Relaxed structures: Cd5Zn2Se7

In Cd5Zn2Se7, one Se atom in 21 (site 3 of 7) was replaced by Te or Bi. All runs used one cell of 42 atoms, in which the atoms and the lattice relaxed.

Te substituting for Se (site 3 of 7) in Cd5Zn2Se7 (R3m), 1 in 21, relaxed in HSE06:
42
Lattice="6.3969 -3.6933 0.0001 6.3968 3.6932 0.0002 2.1328 1.2314 24.4941" pbc="T T T"
Se 4.264 0 2.629
Se 8.53 0 2.616
Se 12.794 0.001 2.616
Cd 8.526 -2.46 3.575
Cd 6.4 1.233 3.569
Cd 10.662 1.228 3.575
Se 2.132 1.231 6.225
Se 6.398 1.231 6.219
Se 10.662 1.23 6.225
Cd 6.397 -1.229 7.18
Cd 4.267 2.461 7.18
Cd 8.528 2.461 7.18
Se 6.397 -1.222 9.837
Se 4.273 2.458 9.837
Se 8.522 2.458 9.838
Zn 4.25 -0.008 10.547
Zn 8.544 -0.008 10.547
Zn 12.794 0.017 10.547
Se 4.241 -0.013 13.012
Se 8.553 -0.013 13.012
Se 12.794 0.027 13.012
Cd 6.397 1.231 13.867
Cd 2.132 1.231 14.005
Cd 10.662 1.231 14.005
Se 2.133 1.231 16.678
Te 6.397 1.231 16.664
Se 10.662 1.231 16.679
Zn 6.397 -1.345 17.451
Zn 10.563 -1.174 17.451
Zn 8.629 2.52 17.451
Se 6.397 -1.25 19.916
Se 10.645 -1.221 19.916
Se 8.546 2.472 19.916
Cd 4.276 0.006 20.862
Cd 8.519 0.006 20.862
Cd 6.397 3.681 20.862
Se 4.269 0.003 23.512
Se 8.525 0.003 23.512
Se 6.398 3.688 23.512
Cd 2.133 1.232 24.459
Cd 6.397 1.231 24.477
Cd 10.662 1.231 24.459

Te substituting for Se (site 3 of 7) in Cd5Zn2Se7 (R3m), 1 in 21, relaxed in PBEsol:
42
Lattice="6.3255 -3.6521 0.0002 6.3254 3.6519 0.0005 2.1098 1.2182 24.2547" pbc="T T T"
Se 4.216 -0.001 2.605
Se 8.436 -0.001 2.588
Se 12.651 0.001 2.589
Cd 8.431 -2.433 3.548
Cd 6.33 1.219 3.54
Cd 10.543 1.213 3.549
Se 8.434 -2.434 6.17
Se 6.327 1.218 6.162
Se 10.543 1.217 6.17
Cd 6.325 -1.214 7.124
Cd 4.22 2.433 7.124
Cd 8.432 2.434 7.124
Se 6.326 -1.207 9.755
Se 4.226 2.43 9.755
Se 8.426 2.43 9.755
Zn 4.204 -0.007 10.441
Zn 8.448 -0.007 10.441
Zn 12.651 0.016 10.441
Se 4.193 -0.013 12.879
Se 8.459 -0.013 12.879
Se 12.651 0.029 12.879
Cd 6.326 1.218 13.733
Cd 2.109 1.218 13.875
Cd 10.543 1.218 13.875
Se 2.109 1.218 16.518
Te 6.326 1.218 16.503
Se 10.543 1.218 16.519
Zn 6.326 -1.33 17.27
Zn 10.445 -1.16 17.27
Zn 8.533 2.492 17.27
Se 6.326 -1.237 19.707
Se 10.526 -1.207 19.707
Se 8.452 2.445 19.707
Cd 4.23 0.008 20.653
Cd 8.423 0.008 20.653
Cd 6.326 3.638 20.653
Se 4.223 0.003 23.274
Se 8.43 0.004 23.275
Se 6.327 3.646 23.275
Cd 2.11 1.219 24.219
Cd 6.326 1.217 24.242
Cd 10.544 1.217 24.22

Te substituting for Se (site 3 of 7) in Cd5Zn2Se7 (R3m), 1 in 21, relaxed in r2SCAN:
42
Lattice="6.3733 -3.6797 0.0001 6.3732 3.6796 0.0003 2.1251 1.2269 24.4626" pbc="T T T"
Se 4.248 -0.001 2.625
Se 8.499 -0.001 2.609
Se 12.747 0.002 2.609
Cd 8.494 -2.451 3.58
Cd 6.377 1.229 3.572
Cd 10.622 1.222 3.58
Se 8.497 -2.453 6.224
Se 6.374 1.227 6.215
Se 10.622 1.226 6.224
Cd 6.373 -1.223 7.188
Cd 4.252 2.451 7.188
Cd 8.496 2.452 7.188
Se 6.373 -1.216 9.841
Se 4.258 2.448 9.841
Se 8.489 2.448 9.841
Zn 4.234 -0.009 10.538
Zn 8.513 -0.009 10.538
Zn 12.747 0.018 10.538
Se 4.223 -0.015 12.987
Se 8.524 -0.015 12.987
Se 12.747 0.03 12.987
Cd 6.374 1.227 13.844
Cd 2.125 1.227 13.995
Cd 10.622 1.227 13.996
Te 6.374 1.227 16.639
Se 2.125 1.227 16.662
Se 10.623 1.227 16.663
Zn 6.374 -1.34 17.421
Zn 10.524 -1.17 17.422
Zn 8.596 2.51 17.421
Se 6.374 -1.248 19.871
Se 10.604 -1.216 19.871
Se 8.517 2.464 19.871
Cd 4.262 0.008 20.826
Cd 8.485 0.008 20.826
Cd 6.374 3.665 20.826
Se 4.255 0.003 23.47
Se 8.493 0.004 23.47
Se 6.374 3.673 23.47
Cd 8.498 -2.452 24.426
Cd 6.373 1.226 24.448
Cd 10.623 1.226 24.426

Bi substituting for Se (site 3 of 7) in Cd5Zn2Se7 (R3m), 1 in 21, spin-polarized, relaxed in HSE06:
42
Lattice="6.4235 -3.7106 -0.0292 6.4216 3.7073 -0.0588 1.972 1.1377 24.3776" pbc="T T T"
Se 12.803 -0.026 2.523
Se 4.234 -0.029 2.598
Se 8.523 -0.028 2.552
Cd 8.524 -2.494 3.506
Cd 6.389 1.215 3.493
Cd 10.668 1.208 3.477
Se 6.412 1.229 6.149
Se 10.685 1.22 6.131
Se 8.543 -2.484 6.161
Cd 6.407 -1.236 7.101
Cd 4.274 2.457 7.101
Cd 8.556 2.467 7.083
Se 8.573 2.477 9.748
Se 6.427 -1.218 9.763
Se 4.3 2.466 9.763
Zn 8.593 -0.006 10.429
Zn 12.856 0.025 10.4
Zn 4.289 0.004 10.512
Se 8.631 -0.02 12.891
Se 12.863 0.065 12.861
Se 4.313 0.017 12.998
Cd 6.532 1.298 13.725
Cd 8.584 -2.461 13.92
Cd 10.726 1.244 13.891
Se 10.552 1.12 16.533
Se 8.39 -2.552 16.562
Bi 6.214 1.114 16.636
Zn 8.588 2.484 17.179
Zn 10.407 -1.276 17.334
Zn 6.243 -1.478 17.363
Se 8.297 2.316 19.675
Se 6.176 -1.418 19.84
Se 10.426 -1.364 19.811
Cd 4.019 -0.154 20.704
Cd 8.297 -0.123 20.726
Cd 6.185 3.535 20.726
Se 4.04 -0.142 23.37
Se 8.32 -0.127 23.378
Se 6.193 3.557 23.377
Cd 6.177 1.092 24.324
Cd 10.48 1.104 24.272
Cd 8.338 4.812 24.272

Bi substituting for Se (site 3 of 7) in Cd5Zn2Se7 (R3m), 1 in 21, spin-polarized, relaxed in PBEsol (doubtful: this method may have relaxed the cell to another structure than the given one):
42
Lattice="6.3425 -3.6608 -0.0011 6.3432 3.662 -0.0025 2.1075 1.2159 24.2142" pbc="T T T"
Se 4.226 -0.001 2.61
Se 8.458 -0.001 2.586
Se 12.685 0.003 2.585
Cd 8.451 -2.438 3.537
Cd 6.347 1.224 3.528
Cd 10.571 1.215 3.536
Se 8.454 -2.441 6.161
Se 6.343 1.22 6.151
Se 10.57 1.219 6.16
Cd 6.34 -1.217 7.104
Cd 4.23 2.437 7.104
Cd 8.454 2.439 7.103
Se 6.341 -1.208 9.737
Se 4.238 2.433 9.736
Se 8.445 2.434 9.736
Zn 4.212 -0.01 10.418
Zn 8.471 -0.01 10.414
Zn 12.684 0.018 10.413
Se 4.196 -0.019 12.856
Se 8.488 -0.019 12.852
Se 12.684 0.038 12.85
Cd 6.344 1.221 13.68
Cd 2.112 1.219 13.858
Cd 10.57 1.22 13.855
Se 8.45 -2.443 16.493
Bi 6.336 1.217 16.522
Se 10.567 1.216 16.491
Zn 6.335 -1.369 17.223
Zn 10.438 -1.153 17.221
Zn 8.578 2.51 17.214
Se 6.336 -1.253 19.68
Se 10.539 -1.21 19.678
Se 8.473 2.451 19.673
Cd 4.241 0.007 20.618
Cd 8.428 0.01 20.618
Cd 6.337 3.632 20.618
Se 4.227 -0.001 23.244
Se 8.442 0.001 23.244
Se 6.337 3.648 23.244
Cd 8.45 -2.444 24.174
Cd 6.334 1.215 24.205
Cd 10.565 1.216 24.173

Bi substituting for Se (site 3 of 7) in Cd5Zn2Se7 (R3m), 1 in 21, spin-polarized, relaxed in r2SCAN:
42
Lattice="6.3995 -3.6982 -0.0289 6.3964 3.6928 -0.0582 1.9659 1.1341 24.3401" pbc="T T T"
Se 8.489 -0.03 2.545
Se 12.752 -0.029 2.516
Se 4.216 -0.031 2.593
Cd 8.49 -2.486 3.511
Cd 6.364 1.209 3.495
Cd 10.626 1.2 3.482
Se 6.389 1.225 6.144
Se 10.646 1.215 6.13
Se 8.511 -2.475 6.159
Cd 6.384 -1.23 7.108
Cd 4.26 2.448 7.108
Cd 8.525 2.458 7.092
Se 6.403 -1.213 9.765
Se 4.284 2.457 9.765
Se 8.54 2.467 9.752
Zn 8.561 -0.007 10.419
Zn 12.807 0.024 10.39
Zn 4.273 0.004 10.502
Se 12.816 0.068 12.835
Se 8.603 -0.022 12.864
Se 4.297 0.017 12.97
Cd 6.512 1.297 13.709
Cd 8.556 -2.451 13.908
Cd 10.688 1.242 13.879
Se 8.363 -2.545 16.547
Se 10.513 1.117 16.517
Bi 6.197 1.111 16.596
Zn 8.545 2.467 17.141
Zn 6.226 -1.467 17.326
Zn 10.378 -1.273 17.296
Se 8.267 2.306 19.623
Se 6.155 -1.419 19.789
Se 10.385 -1.359 19.759
Cd 4.008 -0.153 20.656
Cd 8.263 -0.12 20.688
Cd 6.163 3.516 20.688
Se 4.023 -0.144 23.317
Se 8.286 -0.129 23.333
Se 6.167 3.54 23.332
Cd 10.439 1.098 24.234
Cd 8.306 4.791 24.234
Cd 6.149 1.083 24.289
